Relaxed structures: Ga4As3P

One point defect at a time was put into Ga4As3P: As vacancy; P vacancy; As-on-P antisite. The perfect cell has 32 atoms. Its lattice was held, and the atoms relaxed.

A neutral As vacancy in Ga4As3P (P-43m), 32-atom cell, spin-polarized, relaxed in PBE (VASP):
{"group": "I-42m", "cell": {"a": 11.369, "c": 11.369}, "sites": [["As", "2a", 0, 0, 0], ["As", "4c", 0, 0.5, 0], ["As", "16j", 0.0004, 0.246, 0.7445], ["Ga", "8i", 0.1184, 0.1184, 0.6051], ["Ga", "8i", 0.1276, 0.1276, 0.1249], ["Ga", "16j", 0.1274, 0.3705, 0.8753], ["P", "8i", 0.2498, 0.2498, 0.9986]]}

A neutral P vacancy in Ga4As3P (P-43m), 32-atom cell, spin-polarized, relaxed in PBE (VASP):
{"group": "Fmm2", "cell": {"a": 16.079, "b": 16.079, "c": 11.369}, "sites": [["As", "8c", 0, 0.2479, 0.2571], ["As", "8d", 0.2427, 0, 0.7576], ["As", "16e", 0.1245, 0.1203, 0.9986], ["As", "16e", 0.1283, 0.1242, 0.5001], ["Ga", "8c", 0, 0.123, 0.1259], ["Ga", "8c", 0, 0.1415, 0.6117], ["Ga", "8d", 0.0966, 0, 0.8554], ["Ga", "8d", 0.1237, 0, 0.3696], ["Ga", "16e", 0.1298, 0.2468, 0.8765], ["Ga", "16e", 0.2474, 0.1244, 0.1312], ["P", "4a", 0, 0, 0.2493], ["P", "8b", 0.25, 0.25, 0.2498]]}
